Relaxed structures: Sn5SiGe6

The amount of As in Sn5SiGe6 was varied, by putting it in place of one Ge atom (site 5 of 6) in cells of 36 and 12 atoms. In each cell the atoms and the lattice relaxed.

As substituting for Ge (site 5 of 6) in Sn5SiGe6 (P3m1), 5.56% As, spin-polarized, relaxed in PBEsol (GPAW):
{"group": "P31m", "cell": {"a": 7.349, "c": 21.056}, "sites": [["As", "1a", 0, 0, 0.1452], ["Ge", "1a", 0, 0, 0.026], ["Ge", "1a", 0, 0, 0.6858], ["Ge", "1a", 0, 0, 0.8036], ["Ge", "2b", "1/3", "2/3", 0.0258], ["Ge", "2b", "1/3", "2/3", 0.143], ["Ge", "2b", "1/3", "2/3", 0.6866], ["Ge", "2b", "1/3", "2/3", 0.8047], ["Ge", "3c", 0, 0.3337, 0.6521], ["Ge", "3c", 0, 0.3341, 0.534], ["Si", "3c", 0, 0.3388, 0.1764], ["Sn", "1a", 0, 0, 0.3578], ["Sn", "1a", 0, 0, 0.4911], ["Sn", "2b", "1/3", "2/3", 0.3566], ["Sn", "2b", "1/3", "2/3", 0.49], ["Sn", "3c", 0, 0.3321, 0.8481], ["Sn", "3c", 0, 0.3322, 0.2993], ["Sn", "3c", 0, 0.3343, 0.9825]]}

As substituting for Ge (site 5 of 6) in Sn5SiGe6 (P3m1), 16.7% As, relaxed in PBEsol (GPAW):
12
Lattice="4.2957 0 0 -2.1479 3.7202 0 0 0 20.6535" pbc="T T T"
Sn 0 0 0.234
Sn 0 0 3.067
Ge 2.148 1.24 3.965
Ge 2.148 1.24 6.456
Ge 0 0 7.189
Ge 0 0 9.682
Sn 2.148 1.24 10.579
Sn 2.148 1.24 13.389
Sn 0 0 14.55
Si 0 0 17.154
As 2.148 1.24 17.599
Ge 2.148 1.24 20.057
